Relaxed structures: Mg4Zn3O7

The amount of Al in Mg4Zn3O7 was varied, by putting it in place of one Zn atom (site 2 of 2) in cells of 42 and 28 atoms. In each cell the atoms and the lattice relaxed.

Al substituting for Zn (site 2 of 2) in Mg4Zn3O7 (R-3m), 11.1% Al, relaxed in PBE (VASP):
{"group": "C2/m", "cell": {"a": 5.262, "b": 9.113, "c": 17.437, "beta": 95.76}, "sites": [["Al", "2d", 0, 0.5, 0.5], ["Mg", "4i", 0.0709, 0, 0.2114], ["Mg", "4i", 0.1432, 0.5, 0.9296], ["Mg", "8j", 0.07, 0.3336, 0.2114], ["Mg", "8j", 0.1433, 0.1667, 0.9296], ["O", "2a", 0, 0, 0], ["O", "4g", 0, 0.3335, 0], ["O", "4i", 0.0741, 0.5, 0.7216], ["O", "4i", 0.1744, 0, 0.4331], ["O", "4i", 0.2147, 0.5, 0.141], ["O", "8j", 0.0728, 0.1667, 0.7179], ["O", "8j", 0.1294, 0.3483, 0.4331], ["O", "8j", 0.213, 0.1672, 0.141], ["Zn", "4h", 0, 0.1666, 0.5], ["Zn", "4i", 0.2189, 0, 0.6462], ["Zn", "8j", 0.2141, 0.3349, 0.6462]]}

Al substituting for Zn (site 2 of 2) in Mg4Zn3O7 (R-3m), 16.7% Al, relaxed in PBE (VASP):
{"group": "C2/m", "cell": {"a": 5.228, "b": 3.018, "c": 35.691, "beta": 92.8}, "sites": [["Al", "2c", 0, 0, 0.5], ["Mg", "4i", 0.0484, 0, 0.6532], ["Mg", "4i", 0.0726, 0.5, 0.2094], ["Mg", "4i", 0.1173, 0, 0.8593], ["Mg", "4i", 0.2377, 0.5, 0.7219], ["O", "4i", 0.0381, 0.5, 0.1076], ["O", "4i", 0.0824, 0, 0.7558], ["O", "4i", 0.1071, 0.5, 0.313], ["O", "4i", 0.1541, 0, 0.9642], ["O", "4i", 0.158, 0.5, 0.4734], ["O", "4i", 0.2039, 0.5, 0.6188], ["O", "4i", 0.2278, 0, 0.1756], ["Zn", "2b", 0, 0.5, 0], ["Zn", "4i", 0.1403, 0.5, 0.4166], ["Zn", "4i", 0.1915, 0, 0.0712]]}
